Relaxed structures: BaRhO2

In BaRhO2, every Rh atom was replaced by Cu, Ag or Ir. Each began in the structure of BaRhO2, and the atoms and the lattice relaxed within its symmetry.

BaRhO2 (Cmcm), relaxed in PBEsol:
{"group": "Cmcm", "cell": {"a": 5.667, "b": 9.259, "c": 5.008}, "sites": [["Ba", "4c", 0, 0.3472, 0.75], ["O", "8g", 0.2317, 0.0923, 0.75], ["Rh", "4a", 0, 0, 0]]}

BaRhO2 (Cmcm), relaxed in r2SCAN+D3(BJ):
{"group": "Cmcm", "cell": {"a": 5.733, "b": 9.308, "c": 4.989}, "sites": [["Ba", "4c", 0, 0.3471, 0.75], ["O", "8g", 0.2321, 0.0929, 0.75], ["Rh", "4a", 0, 0, 0]]}

BaCuO2 (Cmcm), spin-polarized, relaxed in r2SCAN:
{"group": "Cmcm", "cell": {"a": 5.884, "b": 9.267, "c": 4.752}, "sites": [["Ba", "4c", 0, 0.3487, 0.75], ["Cu", "4a", 0, 0, 0], ["O", "8g", 0.2247, 0.0891, 0.75]]}

BaCuO2 (Cmcm), spin-polarized, relaxed in PBEsol:
{"group": "Cmcm", "cell": {"a": 5.813, "b": 9.198, "c": 4.719}, "sites": [["Ba", "4c", 0, 0.3486, 0.75], ["Cu", "4a", 0, 0, 0], ["O", "8g", 0.2272, 0.0908, 0.75]]}

BaCuO2 (Cmcm), spin-polarized, relaxed in r2SCAN+D3(BJ):
{"group": "Cmcm", "cell": {"a": 5.856, "b": 9.235, "c": 4.724}, "sites": [["Ba", "4c", 0, 0.3486, 0.75], ["Cu", "4a", 0, 0, 0], ["O", "8g", 0.2255, 0.09, 0.75]]}

BaAgO2 (Cmcm), unstable to distortion according to a learned potential, relaxed in r2SCAN:
{"group": "Cmcm", "cell": {"a": 6.035, "b": 9.171, "c": 5.192}, "sites": [["Ag", "4a", 0, 0, 0], ["Ba", "4c", 0, 0.3517, 0.75], ["O", "8g", 0.247, 0.102, 0.75]]}

BaAgO2 (Cmcm), unstable to distortion according to a learned potential, relaxed in PBEsol:
{"group": "Cmcm", "cell": {"a": 5.957, "b": 9.077, "c": 5.181}, "sites": [["Ag", "4a", 0, 0, 0], ["Ba", "4c", 0, 0.3516, 0.75], ["O", "8g", 0.2481, 0.1018, 0.75]]}

BaAgO2 (Cmcm), unstable to distortion according to a learned potential, relaxed in r2SCAN+D3(BJ):
{"group": "Cmcm", "cell": {"a": 6.002, "b": 9.131, "c": 5.166}, "sites": [["Ag", "4a", 0, 0, 0], ["Ba", "4c", 0, 0.3518, 0.75], ["O", "8g", 0.2482, 0.1029, 0.75]]}

BaIrO2 (Cmcm), unstable to distortion according to a learned potential, relaxed in r2SCAN+D3(BJ):
{"group": "Cmcm", "cell": {"a": 5.655, "b": 9.367, "c": 5.139}, "sites": [["Ba", "4c", 0, 0.3472, 0.75], ["Ir", "4a", 0, 0, 0], ["O", "8g", 0.231, 0.0927, 0.75]]}

BaAgO2 (Cmcm), held on the lattice of BaRhO2, relaxed in r2SCAN:
{"group": "Cmcm", "cell": {"a": 5.766, "b": 9.349, "c": 5.006}, "sites": [["Ag", "4a", 0, 0, 0], ["Ba", "4c", 0, 0.35, 0.75], ["O", "8g", 0.2453, 0.3939, 0.25]]}

BaAgO2 (Cmcm), held on the lattice of BaRhO2, relaxed in PBEsol:
{"group": "Cmcm", "cell": {"a": 5.667, "b": 9.259, "c": 5.008}, "sites": [["Ag", "4a", 0, 0, 0], ["Ba", "4c", 0, 0.3499, 0.75], ["O", "8g", 0.2433, 0.3938, 0.25]]}

BaAgO2 (Cmcm), held on the lattice of BaRhO2, relaxed in r2SCAN+D3(BJ):
{"group": "Cmcm", "cell": {"a": 5.733, "b": 9.307, "c": 4.989}, "sites": [["Ag", "4a", 0, 0, 0], ["Ba", "4c", 0, 0.35, 0.75], ["O", "8g", 0.2443, 0.3932, 0.25]]}
